Crystal record: RuNi3Si2 (P-6m2)

This crystal was built from CoNi3Si2 (P-6m2; itself made from Ni2Si by substitution) by replacing Co by Ru.

How was it computed?
We optimised the atoms and lattice with plane-wave r2SCAN in VASP, keeping the symmetry. We then ran RPA@r2SCAN (VASP) on the result. For comparison we relaxed it with PBEsol (VASP) and the machine-learned potential PET-OMat-S.

Computing times, on virtual CPUs of a shared Intel Xeon server
Method | k-points | One run
r2SCAN (VASP) | 11×11×7 | 5 min on 1 CPU
PBEsol (VASP) | 11×11×7 | 62 s on 1 CPU
TM (VASP) | 11×11×7 | 4.7 min on 1 CPU
RPA@r2SCAN (VASP) | n/a | 57 min on 16 CPUs
PET-OMat-S | n/a | under 1 s on 1 CPU
One run is the wall time to compute the 6-atom cell from scratch, at fixed geometry with those k-points, plus any analysis of its bands, orbitals and charges, which differs between methods. The RPA's time for a cell covers about twenty starts of its program, on the primitive cell and several k-meshes, which count as one run.

A machine-learned potential finds that this structure, once disturbed, distorts and gains at least 101 meV per atom. The properties listed below are for a state with no moment on Ni. The RPA's numerical error is about 5 meV per atom in a crystal with a clear gap and 15 in one without, or at times three times that, so it doesn't resolve smaller differences. Its formation energies count from magnetic elements whose own energies can be 0.1 to 0.2 eV per atom off. The density of states is a broadened average over interpolated bands, and can be 20% or more from the value at the Fermi level itself.

Where are the atoms?
data_RuNi3Si2
_symmetry_space_group_name_H-M 'P-6m2'
_symmetry_Int_Tables_number 187
_cell_length_a 3.994
_cell_length_b 3.994
_cell_length_c 4.991
_cell_angle_alpha 90
_cell_angle_beta 90
_cell_angle_gamma 120
loop_
_atom_site_label
_atom_site_fract_x
_atom_site_fract_y
_atom_site_fract_z
Si1 0.6667 0.3333 0
Si2 0.3333 0.6667 0.5
Ru1 0.6667 0.3333 0.5
Ni1 0.3333 0.6667 0
Ni2 0 0 0.2412

What does the calculation predict?
Method | Formation energy (eV/atom) | Volume per atom (Å³) | Density of states at E_F (states/eV per atom)
r2SCAN | −0.378 | 11.49 | 0.57
PBEsol | −0.458 | 11.42 | 0.59
RPA@r2SCAN | −0.303 | n/a | n/a
PET-OMat-S | −0.385 | 11.73 | n/a

It has no band gap in r2SCAN, and the states at the Fermi level are mainly Ni d and Ru d.

What is known of its stability?
At 0 K, PET-OMat-S finds it unstable against strain.